Relaxed structures: HfSn2GeO8

In HfSn2GeO8, every Sn atom was replaced by Si or Ti. Each began in the structure of HfSn2GeO8, and the atoms and the lattice relaxed within its symmetry.

HfSn2GeO8 (Cmmm), relaxed in LDA (GPAW):
{"group": "Cmmm", "cell": {"a": 6.562, "b": 6.589, "c": 6.229}, "sites": [["Ge", "2d", 0, 0, 0.5], ["Hf", "2a", 0, 0, 0], ["O", "4i", 0, 0.3089, 0], ["O", "4j", 0, 0.2913, 0.5], ["O", "8o", 0.1887, 0, 0.2666], ["Sn", "4l", 0, 0.5, 0.2571]]}

HfSi2GeO8 (Cmmm), relaxed in LDA (GPAW):
{"group": "Cmmm", "cell": {"a": 6.14, "b": 6.296, "c": 5.735}, "sites": [["Ge", "2d", 0, 0, 0.5], ["Hf", "2a", 0, 0, 0], ["O", "4i", 0, 0.3241, 0], ["O", "4j", 0, 0.311, 0.5], ["O", "8o", 0.2124, 0, 0.266], ["Si", "4l", 0, 0.5, 0.2571]]}

HfTi2GeO8 (Cmmm), relaxed in LDA (GPAW):
{"group": "Cmmm", "cell": {"a": 6.437, "b": 6.489, "c": 5.98}, "sites": [["Ge", "2d", 0, 0, 0.5], ["Hf", "2a", 0, 0, 0], ["O", "4i", 0, 0.3139, 0], ["O", "4j", 0, 0.3002, 0.5], ["O", "8o", 0.1981, 0, 0.269], ["Ti", "4l", 0, 0.5, 0.2571]]}

HfTi2GeO8 (Cmmm), held on the lattice of HfSn2GeO8, relaxed in LDA (GPAW):
{"group": "Cmmm", "cell": {"a": 6.562, "b": 6.589, "c": 6.229}, "sites": [["Ge", "2d", 0, 0, 0.5], ["Hf", "2a", 0, 0, 0], ["O", "4i", 0, 0.3152, 0], ["O", "4j", 0, 0.3046, 0.5], ["O", "8o", 0.1951, 0, 0.2684], ["Ti", "4l", 0, 0.5, 0.2583]]}
